Computed properties of TiAlC (P4/nmm)

This crystal was built from NbAlC (P4/nmm; itself made from NbCrN by substitution) by replacing Nb by Ti.

We optimised the atoms and lattice with plane-wave r2SCAN in our DFT code, keeping the symmetry. For comparison we relaxed it with PBEsol (our DFT code).

Computing times, on virtual CPUs of a shared AMD EPYC server
Method | k-points | One run
r2SCAN (our DFT code) | 12×12×5 | 22 s on 1 CPU
PBEsol (our DFT code) | 12×12×5 | 17 s on 1 CPU
LAK (VASP) | 12×12×5 | not given
TM (VASP) | 12×12×5 | not given
HSE06 (our DFT code) | 10×10×4 | 47 s on 2 CPUs
RPA@r2SCAN (VASP) | n/a | not given
PBEsol+DMFT (w2dynamics) | 16×16×6 | not given
One run is the wall time to compute the 6-atom cell from scratch, at fixed geometry with those k-points, plus any analysis of its bands, orbitals and charges, which differs between methods. The RPA's time for a cell covers about twenty starts of its program, on the primitive cell and several k-meshes, which count as one run. DMFT's k-points and times are for primitive cells, which can have fewer atoms, and one run covers its bands and all the iterations of its loop.

The formation energy's elemental references include diamond-cubic C. The plasma energy is the unscreened one, from the bands' slopes on the Fermi surface, which was sampled on a fine grid of its own, and not on the k-mesh. It is not the plasmon's energy, which is shifted by transitions between bands. Among metals that have been measured, Drude fits to optical data mostly come within 10% of such values for simple and noble metals. They are up to about 40% lower for transition metals and their compounds, and lower still for strongly correlated ones. The mean over directions is a root mean square. The product ρλ of resistivity and mean free path follows from the Fermi surface alone, which was sampled on a fine grid of its own, and not on the k-mesh. It assumes one mean free path λ for all electrons, and gives neither ρ nor λ by itself. The smaller it is, the less resistivity a thin film's or wire's surfaces add. As a guide to real films it is rough: among metals that have been measured, fits to resistivity against thickness match it for some, and are larger for most, at times tenfold. The mean over directions is a harmonic one.

Tetragonal, P4/nmm (No. 129, origin choice 1), with a = 3.099 Å, c = 7.605 Å
C 2c (0, 1/2, 0.139)
Al 2c (0, 1/2, 0.398)
Ti 2c (1/2, 0, 0.134)

Method | Formation energy (eV/atom) | Volume per atom (Å³) | Drude plasma energy (mean over directions), in eV | Resistivity times mean free path, ρλ (mean over directions), in 10⁻¹⁶ Ω m²
r2SCAN | −0.584 | 12.17 | 5.72 | 9.03
PBEsol | −0.509 | 12.04 | 5.45 | 9.05

It has no band gap in r2SCAN. It has none in HSE06 either. Dynamical mean-field theory (PBEsol+DMFT in w2dynamics; U = 3.7 eV and J = 0.57 eV on Ti d) describes the paramagnet at 600 K. Such results depend on U and J. The paramagnet is a Fermi liquid. It has a mass enhancement of 1.1 and no large unscreened d moment.

At 0 K, PBEsol finds an imaginary vibration in a supercell of 192 atoms, which may only come from too few k-points. The RPA's numerical error is about 5 meV per atom in a crystal with a clear gap and 15 in one without, or at times three times that, so it doesn't resolve smaller differences. In RPA@r2SCAN (VASP), at the r2SCAN geometry, this crystal's formation energy from the elements is −0.490 eV/atom.